Li3Zr3Pd2PtGa3 (Imm2)

This crystal was built from LiZrPtGa (F-43m) by replacing 66.7% of the Pt by Pd in an ordered pattern.

The geometry is from r2SCAN (our DFT code, 500 eV cutoff) under symmetry constraints. Single-point runs followed with G0W0@PBEsol (VASP). Values from PBEsol (our DFT code) follow a separate relaxation.

Computing times, on virtual CPUs of a shared AMD EPYC server
Method | k-points | One run
r2SCAN (our DFT code) | 5×5×5 | 83 s on 1 CPU
PBEsol (our DFT code) | 5×5×5 | 43 s on 1 CPU
HSE06 (our DFT code) | 3×3×3 | 67 s on 1 CPU
G0W0@PBEsol (VASP) | 4×4×4 | not given
evGW0@r2SCAN (VASP) | 2×2×2 | not given
One run is the wall time to compute the 12-atom cell from scratch, at fixed geometry with those k-points, plus any analysis of its bands, orbitals and charges, which differs between methods.

The G0W0@PBEsol gap is rough, as its basis and k-mesh aren't fully converged. Spin-orbit coupling is left out of the properties listed below, though the crystal holds Pt.

data_Li3Zr3Pd2PtGa3
_symmetry_space_group_name_H-M 'Imm2'
_symmetry_Int_Tables_number 44
_cell_length_a 4.457
_cell_length_b 13.371
_cell_length_c 6.304
_cell_angle_alpha 90
_cell_angle_beta 90
_cell_angle_gamma 90
loop_
_atom_site_label
_atom_site_fract_x
_atom_site_fract_y
_atom_site_fract_z
Li1 0 0 0.0007
Li2 0 0.3343 0.9997
Ga1 0 0.5 0.2525
Ga2 0 0.1675 0.2487
Zr1 0.5 0 0.2497
Zr2 0 0.1668 0.7501
Pt1 0 0 0.5008
Pd1 0 0.3336 0.4996

At 0 K, r2SCAN finds no imaginary vibration at the zone centre.

Band gap (eV): r2SCAN gives 1.07, G0W0@PBEsol gives 1.24, PBEsol gives 1.03
Formation energy (eV/atom): r2SCAN gives −0.761, PBEsol gives −0.733
Volume per atom (Å³): r2SCAN gives 15.66, PBEsol gives 15.35
Bulk modulus (GPa): PBEsol gives 131
Shear modulus (GPa): PBEsol gives 66
Debye temperature from elasticity (K): PBEsol gives 379

In r2SCAN the gap is nearly direct in this ordered cell; the valence edge is mainly Zr d. The self-consistent evGW0@r2SCAN in the program VASP gives a band gap of 1.37 eV.